Au2Ag3Cu3 (P4mm)

The starting structure is that of AuCu3 (Pm-3m), with half of the Cu replaced by Ag in one ordered arrangement.

Method
VASP relaxed the cell in PBEsol, with PBE PAW potentials (Cu, Ag, Au), a 500 eV cutoff, Gaussian smearing of 0.1 eV. A copy was also relaxed with the machine-learned potential PET-MAD-S 1.6.

Computing times, on virtual CPUs of a shared server
Method | k-points | One run
PBEsol (VASP) | 9×9×5 | 3.1 min on 1 CPU
PET-MAD-S 1.6 | n/a | under 1 s on 1 CPU
One run is the wall time to compute the 8-atom cell from scratch, at fixed geometry with those k-points, plus any analysis of its bands, orbitals and charges, which differs between methods.

The density of states is a broadened average over interpolated bands, and can be 20% or more from the value at the Fermi level itself.

Structure
The crystal is tetragonal (P4mm). Its primitive cell in POSCAR format:
Au2Ag3Cu3
1.0
3.9559 0 0
0 -3.9559 0
0 0 -7.5546
Cu Ag Au
3 3 2
Direct
0.5 0.5 0.9779
0.5 0 0.7582
0 0.5 0.7582
0.5 0.5 0.5192
0.5 0 0.2425
0 0.5 0.2425
0 0 0.9795
0 0 0.5219

Properties
Property | Method and value
Formation energy (eV/atom) | PBEsol gives −0.015, PET-MAD-S 1.6 gives −0.001
Volume per atom (Å³) | PBEsol gives 14.78, PET-MAD-S 1.6 gives 15.28
Bulk modulus (GPa) | PET-MAD-S 1.6 gives 110
Density of states at E_F (states/eV per atom) | PBEsol gives 0.24

It has no band gap in PBEsol. With 12×12×6 k-points in place of 9×9×5, PBEsol gives a density of states at E_F of 0.28 states/eV per atom.

Stability
At 0 K, PET-MAD-S 1.6 finds no imaginary vibration in a supercell of 32 atoms.